Orthorhombic WHfO4 from first principles

This crystal was derived from WTiO4 (Pmn21; itself made from TiO2 by substitution) by replacing Ti by Hf.

How was it computed?
PBEsol: plane-wave DFT (our DFT code), gave the structure
SCAN+rVV10: meta-GGA DFT (VASP), at the PBEsol geometry
r2SCAN: meta-GGA DFT (our DFT code), relaxed for itself

Computing times, on virtual CPUs of a shared Intel Xeon server
Method | k-points | One run
PBEsol (our DFT code) | 11×11×11 | 2.8 min on 1 CPU
SCAN+rVV10 (VASP) | 11×11×11 | not given
r2SCAN (our DFT code) | 11×11×11 | 2.1 min on 1 CPU
HSE06 (our DFT code) | 9×9×9 | 1.8 min on 8 CPUs
HSE06 (VASP) | 6×6×6 | not given
One run is the wall time to compute the 6-atom cell from scratch, at fixed geometry with those k-points, plus any analysis of its bands, orbitals and charges, which differs between methods.

The cell's proportions changed by 31% as it relaxed. SCAN+rVV10 is the meta-GGA SCAN with nonlocal correlation for dispersion forces. The density of states is a broadened average over interpolated bands, and can be 20% or more from the value at the Fermi level itself.

What does the calculation predict?
Property | Method and value
Formation energy (eV/atom) | PBEsol gives −2.320, r2SCAN gives −2.456
Volume per atom (Å³) | PBEsol gives 19.61, r2SCAN gives 19.72
Bulk modulus (GPa) | PBEsol gives 135
Density of states at E_F (states/eV per atom) | PBEsol gives 0.53, SCAN+rVV10 gives 0.44, r2SCAN gives 0.44
Shear modulus (GPa) | PBEsol gives 14
Debye temperature from elasticity (K) | PBEsol gives 189

It has no band gap in PBEsol, and the states at the Fermi level are mainly W d. The hybrid HSE12 in our DFT code has no result, as it relaxes the crystal to another structure. The machine-learned potential MACE-MPA-0 has no result, as it relaxes the parent to another structure.

What is known of its stability?
At 0 K, PBEsol finds no imaginary vibration at the zone centre, though r2SCAN finds it unstable against strain.

Where are the atoms?
The crystal is orthorhombic (Imm2). Its primitive cell in POSCAR format:
WHfO4
1.0
-1.979 3.2161 4.621
1.979 -3.2161 4.621
1.979 3.2161 -4.621
O Hf W
4 1 1
Direct
0.3342 0.0842 0.25
0.2488 0.7453 0.5035
0.1753 0.4253 0.75
0.7418 0.7453 0.9965
0.1103 0.8603 0.25
0.3897 0.6397 0.75